Relaxed structures: InGa4As5

One point defect at a time was put into InGa4As5: As vacancy (site 2 of 5); As vacancy (site 3 of 5). The perfect cell has 30 atoms. Its lattice was held, and the atoms relaxed.

InGa4As5 (Cm), relaxed in r2SCAN (VASP):
{"group": "Cm", "cell": {"a": 7.044, "b": 4.067, "c": 16.815, "beta": 98.03}, "sites": [["As", "2a", 0.0517, 0, 0.1547], ["As", "2a", 0.1531, 0.5, 0.9595], ["As", "2a", 0.2464, 0, 0.7393], ["As", "2a", 0.3484, 0.5, 0.5451], ["As", "2a", 0.4499, 0, 0.3499], ["Ga", "2a", 0.0024, 0, 0.0073], ["Ga", "2a", 0.1976, 0, 0.5927], ["Ga", "2a", 0.2992, 0.5, 0.3977], ["Ga", "2a", 0.401, 0, 0.2026], ["In", "2a", 0.1004, 0.5, 0.8012]]}

InGa4As5 (Cm), relaxed in PBEsol (VASP):
{"group": "Cm", "cell": {"a": 7.038, "b": 4.063, "c": 16.793, "beta": 98.03}, "sites": [["As", "2a", 0.05, 0.5, 0.6502], ["As", "2a", 0.1517, 0, 0.455], ["As", "2a", 0.2538, 0.5, 0.2608], ["As", "2a", 0.3468, 0, 0.0403], ["As", "2a", 0.4483, 0.5, 0.8454], ["Ga", "2a", 0.0991, 0.5, 0.7976], ["Ga", "2a", 0.2008, 0, 0.6025], ["Ga", "2a", 0.3026, 0.5, 0.4076], ["Ga", "2a", 0.4976, 0.5, 0.9927], ["In", "2a", 0.3994, 0, 0.1978]]}

A neutral As vacancy (site 2 of 5) in InGa4As5 (Cm), 30-atom cell, relaxed in r2SCAN (VASP):
29
Lattice="0 -7.0444 0 -6.1007 3.5222 0 2.0336 -1.1741 -16.6506" pbc="T T T"
As -0.016 -2.364 -16.02
As -4.064 -2.331 -16.02
As -2.07 1.192 -16.004
In -4.075 -2.344 -13.358
In -0.01 -2.348 -13.358
In -2.05 1.18 -13.33
As -2.044 -3.508 -12.287
As -4.087 -0.003 -12.287
As 0 -0.003 -12.295
Ga -2.048 -3.537 -9.82
Ga -4.064 0.016 -9.82
Ga 0.033 -0.022 -9.82
As -0.019 -4.721 -9.021
As -2.024 -1.15 -9.021
As -4.025 2.321 -8.93
Ga -0.012 -4.739 -6.545
Ga -2.006 -1.147 -6.545
Ga -3.779 2.179 -6.393
As -4.051 -2.388 -5.818
As 0.04 -2.347 -5.818
Ga -2.1 1.21 -3.757
Ga -4.103 -2.324 -3.382
Ga -0.042 -2.334 -3.382
As -2.074 -3.551 -2.662
As -4.065 0.045 -2.662
As -0.09 0.049 -2.688
Ga -2.053 -3.555 -0.183
Ga -4.051 0.029 -0.183
Ga -0.05 0.025 -0.2

A neutral As vacancy (site 2 of 5) in InGa4As5 (Cm), 30-atom cell, relaxed in PBEsol (VASP):
29
Lattice="0 -7.0378 0 -6.095 3.5189 0 2.0317 -1.173 -16.6287" pbc="T T T"
As 0.009 -2.386 -16.023
As -4.026 -2.338 -16.023
As -2.044 1.177 -15.996
In 0 -2.359 -13.37
In -4.054 -2.344 -13.37
In -2.044 1.177 -13.333
As 0.01 -0.009 -12.28
As -2.028 -3.505 -12.248
As -4.077 -0.015 -12.248
Ga -2.04 -3.508 -9.757
Ga -4.08 -0.003 -9.757
Ga -0.017 0.006 -9.786
As -4.052 2.336 -8.952
As -0.045 -4.712 -8.925
As -2.04 -1.129 -8.925
Ga -0.229 -4.816 -6.389
Ga -2.041 -0.917 -6.389
Ga -3.898 2.248 -6.432
As -4.071 -2.336 -5.835
As -0.015 -2.349 -5.835
Ga -2.007 1.156 -3.856
Ga -4.051 -2.357 -3.403
Ga 0.013 -2.356 -3.403
As -2.021 -3.597 -2.704
As -3.992 0.025 -2.704
As -0.04 0.02 -2.694
Ga -2.026 -3.58 -0.226
Ga -4.01 0.021 -0.226
Ga -0.026 0.012 -0.217

A neutral As vacancy (site 3 of 5) in InGa4As5 (Cm), 30-atom cell, spin-polarized, relaxed in r2SCAN (VASP):
29
Lattice="0 -7.0444 0 -6.1007 3.5222 0 2.0336 -1.1741 -16.6506" pbc="T T T"
As -2.023 1.168 -16
As 0.002 -2.364 -15.926
As -4.053 -2.342 -15.926
In -2.153 1.243 -13.351
In -0.067 -2.4 -13.242
In -4.056 -2.264 -13.242
As -0.058 0.033 -12.373
As -2.125 -3.534 -12.118
As -4.103 0.085 -12.118
Ga -0.338 0.195 -10.002
Ga -2.309 -3.661 -9.588
Ga -4.085 0.307 -9.588
As -0.016 -4.631 -9.056
As -2.099 -1.193 -9.056
Ga -3.895 2.249 -7.056
Ga 0.095 -4.77 -6.621
Ga -1.922 -1.22 -6.621
As -3.963 -2.476 -5.941
As 0.163 -2.374 -5.941
As -1.969 1.137 -5.883
Ga -4.019 -2.423 -3.453
Ga 0.089 -2.352 -3.453
Ga -2.02 1.166 -3.412
As -1.965 -3.531 -2.618
As -4.026 -0.055 -2.618
As 0.028 -0.016 -2.605
Ga -2.001 -3.516 -0.134
Ga -4.056 -0.031 -0.134
Ga 0.003 -0.002 -0.118

A neutral As vacancy (site 3 of 5) in InGa4As5 (Cm), 30-atom cell, spin-polarized, relaxed in PBEsol (VASP):
29
Lattice="0 -7.0378 0 -6.095 3.5189 0 2.0317 -1.173 -16.6287" pbc="T T T"
As -2.021 1.167 -15.974
As 0.002 -2.365 -15.901
As -4.046 -2.338 -15.901
In -2.153 1.243 -13.324
In -0.054 -2.399 -13.222
In -4.044 -2.273 -13.222
As -0.054 0.031 -12.352
As -2.113 -3.531 -12.085
As -4.094 0.077 -12.085
Ga -0.269 0.155 -9.956
Ga -2.353 -3.685 -9.56
Ga -4.08 0.362 -9.56
As -0.024 -4.609 -9.062
As -2.115 -1.194 -9.062
Ga -3.907 2.256 -7.058
Ga 0.09 -4.76 -6.628
Ga -1.928 -1.217 -6.628
As -3.966 -2.473 -5.943
As 0.159 -2.366 -5.943
As -1.977 1.142 -5.89
Ga -4.014 -2.424 -3.452
Ga 0.092 -2.35 -3.452
Ga -2.016 1.164 -3.415
As -1.96 -3.528 -2.618
As -4.019 -0.057 -2.618
As 0.029 -0.016 -2.602
Ga -2 -3.516 -0.131
Ga -4.05 -0.029 -0.131
Ga 0 0 -0.113
